Relaxed structures: ScInN2

In strained ScInN2, one N atom in 14 was replaced by O or Ge. All runs used one cell of 28 atoms, in which the atoms and the lattice normal to the strained plane relaxed.

ScInN2 (R-3m), under +1.2% of biaxial strain in the (0001) plane ({111} on the underlying cubic axes), relaxed in PBEsol (VASP):
{"group": "R-3m", "cell": {"a": 3.291, "c": 15.462}, "sites": [["In", "3b", 0, 0, 0.5], ["N", "6c", 0, 0, 0.2544], ["Sc", "3a", 0, 0, 0]]}

O substituting for N in ScInN2 (R-3m), under +1.2% of biaxial strain in the (0001) plane ({111} on the underlying cubic axes), 1 in 14, relaxed in PBEsol (VASP):
{"group": "R3", "cell": {"a": 8.707, "c": 15.545}, "sites": [["In", "3a", 0, 0, 0.9287], ["In", "9b", 0.0464, 0.8091, 0.595], ["In", "9b", 0.1371, 0.4224, 0.9311], ["N", "3a", 0, 0, 0.6826], ["N", "9b", 0.0459, 0.8111, 0.3475], ["N", "9b", 0.0499, 0.8087, 0.8414], ["N", "9b", 0.1418, 0.4254, 0.175], ["N", "9b", 0.1449, 0.4292, 0.6833], ["O", "3a", 0, 0, 0.1709], ["Sc", "3a", 0, 0, 0.4289], ["Sc", "9b", 0.0482, 0.8053, 0.0939], ["Sc", "9b", 0.1415, 0.4306, 0.4289]]}

Ge substituting for N in ScInN2 (R-3m), under +1.2% of biaxial strain in the (0001) plane ({111} on the underlying cubic axes), 1 in 14, spin-polarized, relaxed in PBEsol (VASP):
{"group": "R3", "cell": {"a": 8.707, "c": 15.894}, "sites": [["Ge", "3a", 0, 0, 0.1854], ["In", "3a", 0, 0, 0.9296], ["In", "9b", 0.0384, 0.8061, 0.5923], ["In", "9b", 0.1194, 0.4045, 0.9325], ["N", "3a", 0, 0, 0.6802], ["N", "9b", 0.0393, 0.8106, 0.8406], ["N", "9b", 0.0555, 0.8085, 0.3531], ["N", "9b", 0.1452, 0.4367, 0.1715], ["N", "9b", 0.1475, 0.4293, 0.6829], ["Sc", "3a", 0, 0, 0.4266], ["Sc", "9b", 0.0462, 0.7882, 0.0898], ["Sc", "9b", 0.1422, 0.4319, 0.4301]]}
